Relaxed structures: Na5InO4

Films of Na5InO4 with (010) faces were cut to different thicknesses. Each has the bulk's composition, and bare surfaces. The in-plane lattice was held at the bulk's, and all atoms relaxed.

Na5InO4 (Pmmn), relaxed in r2SCAN+D4:
{"group": "Pmmn", "origin": 2, "cell": {"a": 7.347, "b": 7.556, "c": 5.44}, "sites": [["In", "2b", 0.25, 0.75, 0.2207], ["Na", "2a", 0.25, 0.25, 0.8033], ["Na", "8g", 0.0101, 0.5555, 0.7444], ["O", "4e", 0.25, 0.5163, 0.0171], ["O", "4f", 0.0115, 0.75, 0.422]]}

The (010) surface of Na5InO4 (Pmmn), 3.8 Å film, relaxed in HSE06:
10
Lattice="5.4597 0 0 0 7.3784 0 0 0 16.5435" pbc="T T F"
O 5.441 3.689 6.587
Na 1.566 2.25 6.678
Na 1.566 5.128 6.678
Na 3.808 0 8.272
O 3.021 1.987 8.272
In 4.277 3.689 8.272
O 3.021 5.391 8.272
Na 1.566 2.25 9.866
Na 1.566 5.128 9.866
O 5.441 3.689 9.957

The (010) surface of Na5InO4 (Pmmn), 3.8 Å film, relaxed in PBEsol:
10
Lattice="5.4676 0 0 0 7.3622 0 0 0 16.5435" pbc="T T F"
O 5.441 3.681 6.572
Na 1.561 2.232 6.679
Na 1.561 5.13 6.679
Na 3.856 0 8.272
O 3.025 1.974 8.272
In 4.284 3.681 8.272
O 3.025 5.388 8.272
Na 1.561 2.232 9.864
Na 1.561 5.13 9.864
O 5.441 3.681 9.972

The (010) surface of Na5InO4 (Pmmn), 3.8 Å film, relaxed in r2SCAN:
10
Lattice="5.4534 0 0 0 7.3641 0 0 0 16.5435" pbc="T T F"
O 5.43 3.682 6.578
Na 1.562 2.233 6.668
Na 1.562 5.131 6.668
Na 3.842 0 8.272
O 3.011 1.975 8.272
In 4.267 3.682 8.272
O 3.011 5.389 8.272
Na 1.562 2.233 9.876
Na 1.562 5.131 9.876
O 5.43 3.682 9.966

The (010) surface of Na5InO4 (Pmmn), 3.8 Å film, relaxed in r2SCAN+D4:
10
Lattice="5.4404 0 0 0 7.3463 0 0 0 16.5435" pbc="T T F"
O 5.416 3.673 6.577
Na 1.558 2.224 6.665
Na 1.558 5.123 6.665
Na 3.843 0 8.272
O 3 1.967 8.272
In 4.255 3.673 8.272
O 3 5.379 8.272
Na 1.558 2.224 9.879
Na 1.558 5.123 9.879
O 5.416 3.673 9.967

The (010) surface of Na5InO4 (Pmmn), 7.6 Å film, relaxed in HSE06:
20
Lattice="5.4597 0 0 0 7.3784 0 0 0 20.3464" pbc="T T F"
Na 1.76 2.197 6.736
O 0.226 3.689 6.676
Na 1.76 5.181 6.736
In 4.38 3.689 8.235
O 3.203 1.975 8.339
O 3.203 5.404 8.339
Na 4.186 0 8.404
Na 1.382 1.902 9.737
Na 1.382 5.477 9.737
O 5.357 3.689 10.105
O 0.103 0 10.241
Na 4.078 1.788 10.61
Na 4.078 5.591 10.61
Na 1.274 3.689 11.943
O 2.257 1.714 12.007
O 2.257 5.664 12.007
In 1.08 0 12.111
Na 3.7 1.492 13.611
Na 3.7 5.887 13.611
O 5.234 0 13.671

The (010) surface of Na5InO4 (Pmmn), 7.6 Å film, relaxed in PBEsol:
20
Lattice="5.4676 0 0 0 7.3622 0 0 0 20.3464" pbc="T T F"
Na 1.768 2.185 6.733
O 0.227 3.681 6.661
Na 1.768 5.177 6.733
In 4.392 3.681 8.233
O 3.209 1.961 8.344
O 3.209 5.402 8.344
Na 4.223 0 8.375
Na 1.385 1.901 9.734
Na 1.385 5.462 9.734
O 5.367 3.681 10.116
O 0.1 0 10.231
Na 4.082 1.781 10.612
Na 4.082 5.582 10.612
O 2.258 1.72 12.003
Na 1.245 3.681 11.971
O 2.258 5.642 12.003
In 1.076 0 12.113
Na 3.699 1.496 13.613
Na 3.699 5.866 13.613
O 5.24 0 13.686

The (010) surface of Na5InO4 (Pmmn), 7.6 Å film, relaxed in r2SCAN:
20
Lattice="5.4534 0 0 0 7.3641 0 0 0 20.3464" pbc="T T F"
Na 1.765 2.18 6.731
O 0.233 3.682 6.676
Na 1.765 5.184 6.731
In 4.377 3.682 8.241
O 3.198 1.962 8.35
O 3.198 5.402 8.35
Na 4.204 0 8.389
Na 1.381 1.902 9.737
Na 1.381 5.462 9.737
O 5.353 3.682 10.119
O 0.101 0 10.228
Na 4.072 1.78 10.609
Na 4.072 5.584 10.609
O 2.255 1.72 11.997
Na 1.25 3.682 11.957
O 2.255 5.644 11.997
In 1.077 0 12.105
Na 3.688 1.502 13.616
Na 3.688 5.862 13.616
O 5.221 0 13.671

The (010) surface of Na5InO4 (Pmmn), 7.6 Å film, relaxed in r2SCAN+D4:
20
Lattice="5.4404 0 0 0 7.3463 0 0 0 20.3464" pbc="T T F"
Na 1.762 2.17 6.729
O 0.234 3.673 6.678
Na 1.762 5.176 6.729
In 4.366 3.673 8.244
Na 4.2 0 8.386
O 3.188 1.954 8.351
O 3.188 5.392 8.351
Na 1.378 1.899 9.736
Na 1.378 5.447 9.736
O 5.339 3.673 10.122
O 0.102 0 10.225
Na 4.062 1.774 10.61
Na 4.062 5.573 10.61
O 2.252 1.719 11.996
Na 1.241 3.673 11.96
O 2.252 5.628 11.996
In 1.075 0 12.102
Na 3.679 1.503 13.617
Na 3.679 5.843 13.617
O 5.207 0 13.668

The (010) surface of Na5InO4 (Pmmn), 11.4 Å film, relaxed in r2SCAN+D4:
30
Lattice="5.4404 0 0 0 7.3463 0 0 0 24.1492" pbc="T T F"
Na 1.681 2.168 6.739
O 0.153 3.673 6.651
Na 1.681 5.178 6.739
In 4.293 3.673 8.223
Na 4.124 0 8.431
O 3.11 1.955 8.365
O 3.11 5.392 8.365
Na 1.318 1.944 9.774
Na 1.318 5.402 9.774
O 5.278 3.673 10.082
O 0.023 0 10.292
Na 3.985 1.822 10.622
Na 3.985 5.524 10.622
In 1.126 0 12.075
O 2.218 1.75 12.075
Na 1.005 3.673 12.075
O 2.218 5.596 12.075
Na 3.985 1.822 13.527
Na 3.985 5.524 13.527
O 0.023 0 13.857
O 5.278 3.673 14.067
Na 1.318 1.944 14.375
Na 1.318 5.402 14.375
Na 4.124 0 15.718
O 3.11 1.955 15.785
O 3.11 5.392 15.785
In 4.293 3.673 15.927
Na 1.681 2.168 17.411
Na 1.681 5.178 17.411
O 0.153 3.673 17.498

The (010) surface of Na5InO4 (Pmmn), 15.2 Å film, relaxed in HSE06:
40
Lattice="5.4597 0 0 0 7.3784 0 0 0 27.952" pbc="T T F"
Na 1.763 2.192 6.744
O 0.232 3.689 6.656
Na 1.763 5.186 6.744
In 4.39 3.689 8.216
Na 4.194 0 8.439
O 3.209 1.976 8.351
O 3.209 5.403 8.351
Na 1.406 1.963 9.768
Na 1.406 5.415 9.768
O 5.376 3.689 10.072
O 0.118 0 10.282
Na 4.085 1.835 10.625
Na 4.085 5.543 10.625
In 1.213 0 12.058
O 2.304 1.748 12.085
Na 1.086 3.689 12.095
O 2.304 5.631 12.085
Na 4.064 1.771 13.566
Na 4.064 5.607 13.566
O 0.097 0 13.814
O 5.363 3.689 14.138
Na 1.395 1.918 14.386
Na 1.395 5.46 14.386
Na 4.374 0 15.857
O 3.156 1.942 15.867
In 4.247 3.689 15.894
O 3.156 5.437 15.867
Na 1.375 1.854 17.327
Na 1.375 5.524 17.327
O 5.342 3.689 17.67
O 0.084 0 17.88
Na 4.054 1.726 18.184
Na 4.054 5.652 18.184
Na 1.266 3.689 19.513
O 2.251 1.714 19.601
O 2.251 5.665 19.601
In 1.07 0 19.736
Na 3.697 1.497 21.208
Na 3.697 5.881 21.208
O 5.227 0 21.296

The (010) surface of Na5InO4 (Pmmn), 15.2 Å film, relaxed in PBEsol:
40
Lattice="5.4676 0 0 0 7.3622 0 0 0 27.952" pbc="T T F"
O 0.23 3.681 6.632
Na 1.769 2.181 6.734
Na 1.769 5.181 6.734
In 4.4 3.681 8.208
O 3.213 1.961 8.349
O 3.213 5.401 8.349
Na 4.228 0 8.403
Na 1.406 1.956 9.756
Na 1.406 5.406 9.756
O 5.383 3.681 10.076
O 0.115 0 10.264
Na 4.087 1.824 10.621
Na 4.087 5.538 10.621
In 1.211 0 12.054
O 2.307 1.756 12.082
Na 1.075 3.681 12.093
O 2.307 5.606 12.082
Na 4.069 1.77 13.56
Na 4.069 5.592 13.56
O 0.093 0 13.822
O 5.375 3.681 14.13
Na 1.398 1.911 14.392
Na 1.398 5.451 14.392
Na 4.393 0 15.859
O 3.161 1.925 15.871
In 4.257 3.681 15.898
O 3.161 5.437 15.871
Na 1.381 1.857 17.331
Na 1.381 5.506 17.331
O 5.353 3.681 17.688
O 0.084 0 17.876
Na 4.062 1.725 18.196
Na 4.062 5.637 18.196
Na 1.239 3.681 19.549
O 2.254 1.72 19.603
O 2.254 5.642 19.603
In 1.068 0 19.744
Na 3.698 1.5 21.218
Na 3.698 5.862 21.218
O 5.237 0 21.32

The (010) surface of Na5InO4 (Pmmn), 15.2 Å film, relaxed in r2SCAN:
40
Lattice="5.4534 0 0 0 7.3641 0 0 0 27.952" pbc="T T F"
Na 1.768 2.176 6.748
O 0.237 3.682 6.662
Na 1.768 5.188 6.748
In 4.387 3.682 8.231
Na 4.21 0 8.433
O 3.203 1.963 8.371
O 3.203 5.401 8.371
Na 1.404 1.958 9.778
Na 1.404 5.407 9.778
O 5.371 3.682 10.095
O 0.113 0 10.277
Na 4.078 1.826 10.633
Na 4.078 5.538 10.633
In 1.208 0 12.061
O 2.301 1.754 12.09
Na 1.079 3.682 12.101
O 2.301 5.61 12.09
Na 4.059 1.772 13.566
Na 4.059 5.592 13.566
O 0.089 0 13.825
O 5.364 3.682 14.127
Na 1.395 1.91 14.387
Na 1.395 5.454 14.387
Na 4.374 0 15.851
O 3.152 1.928 15.862
In 4.245 3.682 15.891
O 3.152 5.436 15.862
Na 1.376 1.856 17.319
Na 1.376 5.508 17.319
O 5.34 3.682 17.675
O 0.082 0 17.857
Na 4.05 1.724 18.174
Na 4.05 5.64 18.174
Na 1.243 3.682 19.519
O 2.25 1.719 19.581
O 2.25 5.645 19.581
In 1.067 0 19.721
Na 3.686 1.506 21.204
Na 3.686 5.859 21.204
O 5.217 0 21.29

The (010) surface of Na5InO4 (Pmmn), 15.2 Å film, relaxed in r2SCAN+D4:
40
Lattice="5.4404 0 0 0 7.3463 0 0 0 27.952" pbc="T T F"
O 0.238 3.673 6.672
Na 1.764 2.166 6.754
Na 1.764 5.18 6.754
In 4.375 3.673 8.242
Na 4.205 0 8.438
O 3.193 1.956 8.38
O 3.193 5.391 8.38
Na 1.4 1.953 9.783
Na 1.4 5.393 9.783
O 5.357 3.673 10.105
O 0.112 0 10.281
Na 4.068 1.82 10.64
Na 4.068 5.526 10.64
In 1.206 0 12.065
O 2.298 1.753 12.093
Na 1.076 3.673 12.105
O 2.298 5.594 12.093
Na 4.049 1.768 13.565
Na 4.049 5.578 13.565
O 0.088 0 13.828
O 5.352 3.673 14.124
Na 1.391 1.905 14.387
Na 1.391 5.442 14.387
Na 4.364 0 15.847
O 3.142 1.921 15.859
In 4.234 3.673 15.887
O 3.142 5.426 15.859
Na 1.372 1.853 17.312
Na 1.372 5.494 17.312
O 5.328 3.673 17.671
O 0.083 0 17.847
Na 4.04 1.72 18.169
Na 4.04 5.626 18.169
Na 1.236 3.673 19.514
O 2.248 1.718 19.572
O 2.248 5.629 19.572
In 1.065 0 19.71
Na 3.676 1.507 21.198
Na 3.676 5.84 21.198
O 5.203 0 21.28
